Magnetic moments of Hf2Fe2In (P4/mbm)

The starting structure is that of Hf2Ni2Sn (P42/mnm), with Ni replaced by Fe, and Sn replaced by In.

Method
VASP relaxed the atoms and the lattice in PBE, with PBE PAW potentials (Fe_pv, In_d, Hf_pv), a 520 eV cutoff, Gaussian smearing of 0.1 eV and 4×4×4 k-points along the computed cell's own vectors. The spins are collinear and spin–orbit coupling is left out, so no moment has an orbital part. An atom's moment is the part within a sphere round it, so the atoms' moments needn't add up to the cell's. In a test, such moments on V to Ni lay typically 0.2 to 0.4 μB from measured ordered moments. In a test, a search of spin orders like the one below ended with antiparallel spins for three in four known antiferromagnets, and with parallel ones for seven in eight ferromagnets.

Computing times, on virtual CPUs of a shared Intel Xeon server
Method | k-points | Work | Runs | Total CPU time
PBE (VASP) | 4×4×4 | 1 cell of 20 atoms, relaxed | 5 | 6.8 h
A total includes any relaxation, mostly from another method's geometry, and further runs for band edges, spin states, other properties or references, whose cells and meshes can differ.

The PBE formation energy is against the pure elements, each relaxed by the same method, and has no fitted corrections. In a test on known compounds, such values lay typically 0.05 eV per atom from measured enthalpies, and over 0.18 in one case of ten. It doesn't show whether the crystal is stable against other compounds.

Results
Property | Method and value
Net spin moment of the 20-atom cell | PBE gives 11.33 μB
Formation energy | PBE gives −0.178 eV/atom
Volume | PBE gives 17.42 Å³ per atom

In PBE the state given has parallel spins, and no gap or one of under 0.1 eV. Its spins started with sizes of 3 μB on Fe. The crystal was first relaxed from a start with parallel spins, and two other patterns of signs were then tried at that geometry. The first state is the one given. The nearest other had antiparallel spins that cancel, and lay 20 meV per atom of Fe above it. An order that wasn't tried may lie lower. The relaxation kept the symmetry of the atoms and their starting spins. Any distortions of under 0.02 Å were then averaged out. The crystal started in the space group P42/mnm and ended in P4/mbm.

Structure
The crystal is tetragonal, P4/mbm (No. 127), with a = 7.213 Å, c = 3.347 Å. These and the sites are of the conventional cell, and the computed one has 20 atoms.

Element | Site | Position | Spin moment in PBE (μB)
Fe | 4h | 0.1112, 0.3888, 1/2 | 1.72
In | 2b | 0, 0, 1/2 | −0.01
Hf | 4g | 0.3235, 0.1765, 0 | −0.23